Relaxed structures: Ag2Bi2O2SSe

In Ag2Bi2O2SSe, one Bi atom in 8 (site 2 of 2) was replaced by Sn, Sb or Pb. All runs used one cell of 32 atoms, in which the atoms and the lattice relaxed.

Sn substituting for Bi (site 2 of 2) in Ag2Bi2O2SSe (P4mm), 1 in 8, relaxed in r2SCAN+D3(BJ):
{"group": "I4mm", "cell": {"a": 7.867, "c": 18.613}, "sites": [["Ag", "8d", 0, 0.2499, 0.7524], ["Ag", "8d", 0, 0.2507, 0.2485], ["Bi", "2a", 0, 0, 0.9391], ["Bi", "4b", 0, 0.5, 0.4395], ["Bi", "8c", 0.2484, 0.2484, 0.5724], ["O", "8d", 0, 0.2458, 0.5061], ["O", "8d", 0, 0.2516, 0.0065], ["S", "2a", 0, 0, 0.1536], ["S", "2a", 0, 0, 0.6545], ["S", "4b", 0, 0.5, 0.1541], ["Se", "8c", 0.2471, 0.2471, 0.3546], ["Sn", "2a", 0, 0, 0.4442]]}

Sn substituting for Bi (site 2 of 2) in Ag2Bi2O2SSe (P4mm), 1 in 8, relaxed in rVV10:
{"group": "I4mm", "cell": {"a": 8.027, "c": 19.08}, "sites": [["Ag", "8d", 0, 0.2499, 0.7519], ["Ag", "8d", 0, 0.2507, 0.2483], ["Bi", "2a", 0, 0, 0.9401], ["Bi", "4b", 0, 0.5, 0.4407], ["Bi", "8c", 0.248, 0.248, 0.5723], ["O", "8d", 0, 0.2477, 0.5067], ["O", "8d", 0, 0.2512, 0.0068], ["S", "2a", 0, 0, 0.1535], ["S", "2a", 0, 0, 0.6534], ["S", "4b", 0, 0.5, 0.1539], ["Se", "8c", 0.2485, 0.2485, 0.3541], ["Sn", "2a", 0, 0, 0.4431]]}

Sb substituting for Bi (site 2 of 2) in Ag2Bi2O2SSe (P4mm), 1 in 8, relaxed in r2SCAN+D3(BJ):
{"group": "I4mm", "cell": {"a": 7.871, "c": 18.598}, "sites": [["Ag", "8d", 0, 0.2496, 0.7492], ["Ag", "8d", 0, 0.25, 0.2517], ["Bi", "2a", 0, 0, 0.9362], ["Bi", "4b", 0, 0.5, 0.4377], ["Bi", "8c", 0.2483, 0.2483, 0.0732], ["O", "8d", 0, 0.2415, 0.506], ["O", "8d", 0, 0.253, 0.0067], ["S", "2a", 0, 0, 0.1543], ["S", "2a", 0, 0, 0.6524], ["S", "4b", 0, 0.5, 0.153], ["Sb", "2a", 0, 0, 0.4502], ["Se", "8c", 0.2471, 0.2471, 0.8546]]}

Sb substituting for Bi (site 2 of 2) in Ag2Bi2O2SSe (P4mm), 1 in 8, relaxed in rVV10:
{"group": "I4mm", "cell": {"a": 8.02, "c": 19.059}, "sites": [["Ag", "8d", 0, 0.2495, 0.7494], ["Ag", "8d", 0, 0.25, 0.2513], ["Bi", "2a", 0, 0, 0.9372], ["Bi", "4b", 0, 0.5, 0.4384], ["Bi", "8c", 0.2485, 0.2485, 0.073], ["O", "8d", 0, 0.2424, 0.5061], ["O", "8d", 0, 0.2525, 0.0068], ["S", "2a", 0, 0, 0.1535], ["S", "2a", 0, 0, 0.6521], ["S", "4b", 0, 0.5, 0.1524], ["Sb", "2a", 0, 0, 0.4499], ["Se", "8c", 0.2478, 0.2478, 0.8549]]}

Sb substituting for Bi (site 2 of 2) in Ag2Bi2O2SSe (P4mm), 1 in 8, relaxed in HSE06+D3(BJ):
{"group": "I4mm", "cell": {"a": 7.813, "c": 18.174}, "sites": [["Ag", "8d", 0, 0.2495, 0.7494], ["Ag", "8d", 0, 0.25, 0.2516], ["Bi", "2a", 0, 0, 0.9358], ["Bi", "4b", 0, 0.5, 0.4369], ["Bi", "8c", 0.2485, 0.2485, 0.0741], ["O", "8d", 0, 0.2417, 0.5058], ["O", "8d", 0, 0.2528, 0.0067], ["S", "2a", 0, 0, 0.1536], ["S", "2a", 0, 0, 0.652], ["S", "4b", 0, 0.5, 0.1524], ["Sb", "2a", 0, 0, 0.4488], ["Se", "8c", 0.2479, 0.2479, 0.8552]]}

Pb substituting for Bi (site 2 of 2) in Ag2Bi2O2SSe (P4mm), 1 in 8, relaxed in r2SCAN+D3(BJ):
{"group": "I4mm", "cell": {"a": 7.922, "c": 18.653}, "sites": [["Ag", "8d", 0, 0.25, 0.7503], ["Ag", "8d", 0, 0.2501, 0.2496], ["Bi", "2a", 0, 0, 0.9414], ["Bi", "4b", 0, 0.5, 0.4428], ["Bi", "8c", 0.2471, 0.2471, 0.5718], ["O", "8d", 0, 0.2482, 0.0068], ["O", "8d", 0, 0.2589, 0.5091], ["Pb", "2a", 0, 0, 0.4304], ["S", "2a", 0, 0, 0.1564], ["S", "2a", 0, 0, 0.6535], ["S", "4b", 0, 0.5, 0.1567], ["Se", "8c", 0.248, 0.248, 0.8523]]}

Pb substituting for Bi (site 2 of 2) in Ag2Bi2O2SSe (P4mm), 1 in 8, relaxed in rVV10:
{"group": "I4mm", "cell": {"a": 8.077, "c": 19.16}, "sites": [["Ag", "8d", 0, 0.2497, 0.2505], ["Ag", "8d", 0, 0.2498, 0.7484], ["Bi", "2a", 0, 0, 0.9427], ["Bi", "4b", 0, 0.5, 0.4447], ["Bi", "8c", 0.2475, 0.2475, 0.5723], ["O", "8d", 0, 0.2477, 0.0071], ["O", "8d", 0, 0.2592, 0.5097], ["Pb", "2a", 0, 0, 0.4341], ["S", "2a", 0, 0, 0.1559], ["S", "2a", 0, 0, 0.651], ["S", "4b", 0, 0.5, 0.1556], ["Se", "8c", 0.2459, 0.2459, 0.851]]}

Pb substituting for Bi (site 2 of 2) in Ag2Bi2O2SSe (P4mm), 1 in 8, relaxed in HSE06+D3(BJ):
{"group": "I4mm", "cell": {"a": 7.851, "c": 18.277}, "sites": [["Ag", "8d", 0, 0.2505, 0.2493], ["Ag", "8d", 0, 0.2506, 0.7503], ["Bi", "2a", 0, 0, 0.9417], ["Bi", "4b", 0, 0.5, 0.442], ["Bi", "8c", 0.2472, 0.2472, 0.5732], ["O", "8d", 0, 0.2484, 0.0069], ["O", "8d", 0, 0.2582, 0.509], ["Pb", "2a", 0, 0, 0.4308], ["S", "2a", 0, 0, 0.1548], ["S", "2a", 0, 0, 0.6529], ["S", "4b", 0, 0.5, 0.1553], ["Se", "8c", 0.2482, 0.2482, 0.8527]]}
